Relaxed structures: RhPt2Zn4

One point defect at a time was put into RhPt2Zn4: Zn vacancy; Rh-on-Zn antisite. The perfect cell has 28 atoms. Its lattice was held, and the atoms relaxed.

RhPt2Zn4 (I4/mmm), relaxed in r2SCAN+D3(BJ):
{"group": "I4/mmm", "cell": {"a": 5.785, "c": 6.266}, "sites": [["Pt", "4c", 0, 0.5, 0], ["Rh", "2a", 0, 0, 0], ["Zn", "8f", 0.25, 0.25, 0.25]]}

A neutral Zn vacancy in RhPt2Zn4 (I4/mmm), 28-atom cell, relaxed in r2SCAN:
{"group": "C2/m", "cell": {"a": 15.071, "b": 8.215, "c": 8.215, "beta": 123.03}, "sites": [["Pt", "8j", 0.1227, 0.2531, 0.6247], ["Pt", "8j", 0.125, 0.25, 0.1254], ["Rh", "4i", 0.1244, 0, 0.3742], ["Rh", "4i", 0.1261, 0.5, 0.8757], ["Zn", "2a", 0, 0, 0], ["Zn", "2b", 0, 0.5, 0], ["Zn", "2c", 0, 0, 0.5], ["Zn", "4e", 0.25, 0.25, 0], ["Zn", "4f", 0.25, 0.25, 0.5], ["Zn", "4i", 0.2463, 0, 0.7515], ["Zn", "4i", 0.2475, 0.5, 0.7449], ["Zn", "8j", 0.0015, 0.2565, 0.2538]]}

A neutral Zn vacancy in RhPt2Zn4 (I4/mmm), 28-atom cell, relaxed in PBEsol:
{"group": "C2/m", "cell": {"a": 15.09, "b": 8.14, "c": 8.14, "beta": 122.64}, "sites": [["Pt", "8j", 0.1221, 0.2541, 0.6239], ["Pt", "8j", 0.1253, 0.2502, 0.1255], ["Rh", "4i", 0.1243, 0, 0.3742], ["Rh", "4i", 0.126, 0.5, 0.8752], ["Zn", "2a", 0, 0, 0], ["Zn", "2b", 0, 0.5, 0], ["Zn", "2c", 0, 0, 0.5], ["Zn", "4e", 0.25, 0.25, 0], ["Zn", "4f", 0.25, 0.25, 0.5], ["Zn", "4i", 0.2456, 0, 0.7513], ["Zn", "4i", 0.248, 0.5, 0.7453], ["Zn", "8j", 0.0016, 0.2565, 0.2532]]}

A neutral Zn vacancy in RhPt2Zn4 (I4/mmm), 28-atom cell, relaxed in r2SCAN+D3(BJ):
{"group": "C2/m", "cell": {"a": 14.966, "b": 8.181, "c": 8.181, "beta": 123.14}, "sites": [["Pt", "8j", 0.1219, 0.2544, 0.6236], ["Pt", "8j", 0.1254, 0.2501, 0.1256], ["Rh", "4i", 0.1243, 0, 0.3743], ["Rh", "4i", 0.1257, 0.5, 0.8747], ["Zn", "2a", 0, 0, 0], ["Zn", "2b", 0, 0.5, 0], ["Zn", "2c", 0, 0, 0.5], ["Zn", "4e", 0.25, 0.25, 0], ["Zn", "4f", 0.25, 0.25, 0.5], ["Zn", "4i", 0.2455, 0, 0.7516], ["Zn", "4i", 0.2476, 0.5, 0.7448], ["Zn", "8j", 0.0016, 0.2564, 0.253]]}

A neutral Rh-on-Zn antisite in RhPt2Zn4 (I4/mmm), 28-atom cell, relaxed in r2SCAN:
{"group": "C2/m", "cell": {"a": 15.071, "b": 8.215, "c": 8.215, "beta": 123.03}, "sites": [["Pt", "8j", 0.121, 0.2491, 0.1199], ["Pt", "8j", 0.1322, 0.2461, 0.6349], ["Rh", "2d", 0, 0.5, 0.5], ["Rh", "4i", 0.1237, 0, 0.3734], ["Rh", "4i", 0.1286, 0.5, 0.8804], ["Zn", "2a", 0, 0, 0], ["Zn", "2b", 0, 0.5, 0], ["Zn", "2c", 0, 0, 0.5], ["Zn", "4e", 0.25, 0.25, 0], ["Zn", "4f", 0.25, 0.25, 0.5], ["Zn", "4i", 0.2462, 0.5, 0.251], ["Zn", "4i", 0.2494, 0.5, 0.7458], ["Zn", "8j", 0.0046, 0.2636, 0.2647]]}

A neutral Rh-on-Zn antisite in RhPt2Zn4 (I4/mmm), 28-atom cell, relaxed in PBEsol:
{"group": "C2/m", "cell": {"a": 15.09, "b": 8.14, "c": 8.14, "beta": 122.64}, "sites": [["Pt", "8j", 0.1213, 0.249, 0.1198], ["Pt", "8j", 0.1315, 0.2463, 0.6342], ["Rh", "2d", 0, 0.5, 0.5], ["Rh", "4i", 0.1239, 0, 0.3738], ["Rh", "4i", 0.1281, 0.5, 0.8792], ["Zn", "2a", 0, 0, 0], ["Zn", "2b", 0, 0.5, 0], ["Zn", "2c", 0, 0, 0.5], ["Zn", "4e", 0.25, 0.25, 0], ["Zn", "4f", 0.25, 0.25, 0.5], ["Zn", "4i", 0.2461, 0.5, 0.251], ["Zn", "4i", 0.2495, 0.5, 0.746], ["Zn", "8j", 0.0047, 0.2631, 0.264]]}

A neutral Rh-on-Zn antisite in RhPt2Zn4 (I4/mmm), 28-atom cell, relaxed in r2SCAN+D3(BJ):
{"group": "C2/m", "cell": {"a": 14.966, "b": 8.181, "c": 8.181, "beta": 123.14}, "sites": [["Pt", "8j", 0.1212, 0.2488, 0.12], ["Pt", "8j", 0.1318, 0.2454, 0.6347], ["Rh", "2d", 0, 0.5, 0.5], ["Rh", "4i", 0.1236, 0, 0.3732], ["Rh", "4i", 0.1288, 0.5, 0.8809], ["Zn", "2a", 0, 0, 0], ["Zn", "2b", 0, 0.5, 0], ["Zn", "2c", 0, 0, 0.5], ["Zn", "4e", 0.25, 0.25, 0], ["Zn", "4f", 0.25, 0.25, 0.5], ["Zn", "4i", 0.2459, 0.5, 0.2516], ["Zn", "4i", 0.2488, 0.5, 0.7446], ["Zn", "8j", 0.0047, 0.2637, 0.2642]]}
